Relaxed structures: TiS

In TiS, every S atom was replaced by O or Se. Each began in the structure of TiS, and the atoms and the lattice relaxed within its symmetry.

TiS (P-6m2), relaxed in rVV10 (VASP):
{"group": "P-6m2", "cell": {"a": 3.295, "c": 3.247}, "sites": [["S", "1b", 0, 0, 0.5], ["Ti", "1e", "2/3", "1/3", 0]]}

TiS (P-6m2), relaxed in HISS+SOC (our DFT code):
{"group": "P-6m2", "cell": {"a": 3.226, "c": 3.184}, "sites": [["S", "1b", 0, 0, 0.5], ["Ti", "1e", "2/3", "1/3", 0]]}

TiO (P-6m2), relaxed in MS-PBEl (VASP):
{"group": "P-6m2", "cell": {"a": 2.826, "c": 2.835}, "sites": [["O", "1b", 0, 0, 0.5], ["Ti", "1e", "2/3", "1/3", 0]]}

TiO (P-6m2), relaxed in HSE06 (our DFT code):
{"group": "P-6m2", "cell": {"a": 2.789, "c": 2.806}, "sites": [["O", "1b", 0, 0, 0.5], ["Ti", "1e", "2/3", "1/3", 0]]}

TiO (P-6m2), relaxed in HISS+SOC (our DFT code):
{"group": "P-6m2", "cell": {"a": 2.779, "c": 2.8}, "sites": [["O", "1b", 0, 0, 0.5], ["Ti", "1e", "2/3", "1/3", 0]]}

TiO (P-6m2), relaxed in LDA (CP2K):
{"group": "P-6m2", "cell": {"a": 2.765, "c": 2.765}, "sites": [["O", "1b", 0, 0, 0.5], ["Ti", "1e", "2/3", "1/3", 0]]}

TiSe (P-6m2), relaxed in rVV10 (VASP):
{"group": "P-6m2", "cell": {"a": 3.459, "c": 3.43}, "sites": [["Se", "1b", 0, 0, 0.5], ["Ti", "1e", "2/3", "1/3", 0]]}

TiSe (P-6m2), relaxed in MS-PBEl (VASP):
{"group": "P-6m2", "cell": {"a": 3.414, "c": 3.393}, "sites": [["Se", "1b", 0, 0, 0.5], ["Ti", "1e", "2/3", "1/3", 0]]}

TiSe (P-6m2), relaxed in HISS+SOC (our DFT code):
{"group": "P-6m2", "cell": {"a": 3.374, "c": 3.35}, "sites": [["Se", "1b", 0, 0, 0.5], ["Ti", "1e", "2/3", "1/3", 0]]}

TiSe (P-6m2), relaxed in LDA (CP2K):
{"group": "P-6m2", "cell": {"a": 3.35, "c": 3.328}, "sites": [["Se", "1b", 0, 0, 0.5], ["Ti", "1e", "2/3", "1/3", 0]]}

TiSe (P-6m2), held on the lattice of TiS, relaxed in MS-PBEl (VASP):
{"group": "P-6m2", "cell": {"a": 3.27, "c": 3.227}, "sites": [["Se", "1b", 0, 0, 0.5], ["Ti", "1e", "2/3", "1/3", 0]]}

TiSe (P-6m2), held on the lattice of TiS, relaxed in HSE06 (our DFT code):
{"group": "P-6m2", "cell": {"a": 3.237, "c": 3.192}, "sites": [["Se", "1b", 0, 0, 0.5], ["Ti", "1e", "2/3", "1/3", 0]]}

TiSe (P-6m2), held on the lattice of TiS, relaxed in HISS+SOC (our DFT code):
{"group": "P-6m2", "cell": {"a": 3.227, "c": 3.183}, "sites": [["Se", "1b", 0, 0, 0.5], ["Ti", "1e", "2/3", "1/3", 0]]}

TiSe (P-6m2), held on the lattice of TiS, relaxed in LDA (CP2K):
{"group": "P-6m2", "cell": {"a": 3.2, "c": 3.155}, "sites": [["Se", "1b", 0, 0, 0.5], ["Ti", "1e", "2/3", "1/3", 0]]}
